Relaxed structures: MgSnO2

In MgSnO2, every Sn atom was replaced by Cu, Ge or Pb. Each began in the structure of MgSnO2, and the atoms and the lattice relaxed within its symmetry.

MgCuO2 (P4mm), unstable to distortion according to a learned potential, relaxed in rev-vdW-DF2 (VASP):
{"group": "P4mm", "cell": {"a": 3.904, "c": 10.502}, "sites": [["Cu", "1a", 0, 0, 0.6872], ["Cu", "1b", 0.5, 0.5, 0.3276], ["Cu", "1b", 0.5, 0.5, 0.6305], ["Mg", "1a", 0, 0, 0.0055], ["Mg", "1a", 0, 0, 0.3759], ["Mg", "1b", 0.5, 0.5, 0.9786], ["O", "2c", 0, 0.5, 0.3477], ["O", "2c", 0, 0.5, 0.6577], ["O", "2c", 0, 0.5, 0.9919]]}
